Relaxed structures: ZnS

In ZnS, a fraction x of the S atoms was replaced by Te. Every composition used one cell of 8 atoms with 4 of these sites, and the atoms and the lattice relaxed.

ZnS (F-43m), relaxed in optB88-vdW (CP2K):
{"group": "F-43m", "cell": {"a": 5.451}, "sites": [["S", "4c", 0.25, 0.25, 0.25], ["Zn", "4a", 0, 0, 0]]}

Zn4TeS3 (P-43m), relaxed in r2SCAN+rVV10 (VASP):
{"group": "P-43m", "cell": {"a": 5.554}, "sites": [["S", "3c", 0, 0.5, 0.5], ["Te", "1a", 0, 0, 0], ["Zn", "4e", 0.2656, 0.2656, 0.7344]]}

Zn4TeS3 (P-43m), relaxed in optB88-vdW (CP2K):
{"group": "P-43m", "cell": {"a": 5.647}, "sites": [["S", "3c", 0, 0.5, 0.5], ["Te", "1a", 0, 0, 0], ["Zn", "4e", 0.2654, 0.2654, 0.7346]]}

Zn2TeS (P-4m2), relaxed in r2SCAN+rVV10 (VASP):
{"group": "P-4m2", "cell": {"a": 4.072, "c": 5.692}, "sites": [["S", "1a", 0, 0, 0], ["Te", "1c", 0.5, 0.5, 0.5], ["Zn", "2g", 0, 0.5, 0.2186]]}

Zn4Te3S (P-43m), relaxed in r2SCAN+rVV10 (VASP):
{"group": "P-43m", "cell": {"a": 5.913}, "sites": [["S", "1b", 0.5, 0.5, 0.5], ["Te", "3d", 0, 0, 0.5], ["Zn", "4e", 0.2661, 0.2661, 0.2661]]}

Zn4Te3S (P-43m), relaxed in optB88-vdW (CP2K):
{"group": "P-43m", "cell": {"a": 6.024}, "sites": [["S", "1b", 0.5, 0.5, 0.5], ["Te", "3d", 0, 0, 0.5], ["Zn", "4e", 0.2664, 0.2664, 0.2664]]}

ZnTe (F-43m), relaxed in optB88-vdW (CP2K):
{"group": "F-43m", "cell": {"a": 6.212}, "sites": [["Te", "4c", 0.25, 0.25, 0.25], ["Zn", "4a", 0, 0, 0]]}
